Relaxed structures: AlAu2

One point defect at a time was put into AlAu2: Al vacancy; Au vacancy. The perfect cell has 27 atoms. Its lattice was held, and the atoms relaxed.

A neutral Al vacancy in AlAu2 (I4/mmm), 27-atom cell, relaxed in PBE (VASP):
{"group": "I4/mmm", "cell": {"a": 9.179, "c": 10.846}, "sites": [["Al", "8h", 0.1703, 0.1703, 0.5], ["Al", "8i", 0, 0.3236, 0], ["Au", "4e", 0, 0, 0.3513], ["Au", "16m", 0.1626, 0.1626, 0.1498], ["Au", "16n", 0, 0.3349, 0.3509]]}

A neutral Au vacancy in AlAu2 (I4/mmm), 27-atom cell, relaxed in PBE (VASP):
{"group": "I4mm", "cell": {"a": 9.179, "c": 10.846}, "sites": [["Al", "2a", 0, 0, 0.6765], ["Al", "8c", 0.1656, 0.1656, 0.1604], ["Al", "8d", 0, 0.3344, 0.6677], ["Au", "2a", 0, 0, 0.2959], ["Au", "8c", 0.162, 0.162, 0.5159], ["Au", "8c", 0.1685, 0.1685, 0.8185], ["Au", "8d", 0, 0.3241, 0.0176], ["Au", "8d", 0, 0.3365, 0.3228]]}
